Relaxed structures: NiCu

Films of NiCu with (001) faces were cut to different thicknesses. Each has the bulk's composition, and bare surfaces. Indices refer to the conventional cell of the ordered crystal (C2/m). On the hexagonal axes of the simpler crystal in which Ni and Cu aren't told apart, (001) is of the type {10-11}. The in-plane lattice was held at the bulk's, and all atoms relaxed.

NiCu (C2/m), spin-polarized, relaxed in PBEsol (VASP):
{"group": "C2/m", "cell": {"a": 9.103, "b": 2.472, "c": 4.313, "beta": 116.94}, "sites": [["Cu", "4i", 0.1234, 0, 0.4568], ["Ni", "4i", 0.1279, 0.5, 0.9628]]}

The (001) surface of NiCu (C2/m), 3.8 Å film, spin-polarized, relaxed in PBEsol (VASP):
4
Lattice="4.7163 -0.0001 0 -0.6475 2.3852 0 0 0 16.5117" pbc="T T F"
Cu 1.65 1.729 7.148
Ni 4.016 1.09 7.515
Ni 0.998 0.271 8.997
Cu 2.716 2.018 9.364

The (001) surface of NiCu (C2/m), 7.7 Å film, spin-polarized, relaxed in PBEsol (VASP):
8
Lattice="4.7163 -0.0001 0 -0.6475 2.3852 0 0 0 20.3561" pbc="T T F"
Cu 1.869 1.788 6.696
Ni 3.72 1.01 8.045
Ni 1.237 0.336 8.465
Cu 2.428 1.94 9.954
Cu 0.053 1.295 10.402
Ni 1.891 0.513 11.891
Ni 3.477 2.224 12.311
Cu 0.612 1.447 13.66

The (001) surface of NiCu (C2/m), 11.5 Å film, spin-polarized, relaxed in PBEsol (VASP):
12
Lattice="4.7163 -0.0001 0 -0.6475 2.3852 0 0 0 24.2006" pbc="T T F"
Cu 1.906 1.798 6.682
Ni 3.722 1.01 8.068
Ni 1.252 0.34 8.442
Cu 2.41 1.935 9.983
Cu 0.06 1.297 10.372
Ni 1.825 0.495 11.943
Ni 3.486 2.227 12.257
Cu 0.536 1.426 13.828
Cu 2.902 0.788 14.218
Ni 4.06 2.383 15.759
Ni 1.589 1.712 16.133
Cu 3.405 0.924 17.518

The (001) surface of NiCu (C2/m), 15.4 Å film, spin-polarized, relaxed in PBEsol (VASP):
16
Lattice="4.7163 -0.0001 0 -0.6475 2.3852 0 0 0 28.045" pbc="T T F"
Cu 1.909 1.799 6.677
Ni 3.717 1.009 8.07
Ni 1.249 0.339 8.434
Cu 2.404 1.933 9.986
Cu 0.058 1.296 10.366
Ni 1.816 0.493 11.949
Ni 3.487 2.227 12.25
Cu 0.523 1.422 13.849
Cu 2.903 0.788 14.196
Ni 4.008 2.369 15.795
Ni 1.61 1.717 16.096
Cu 3.368 0.914 17.679
Cu 1.022 0.278 18.059
Ni 2.177 1.871 19.611
Ni -0.291 1.201 19.975
Cu 1.517 0.412 21.368
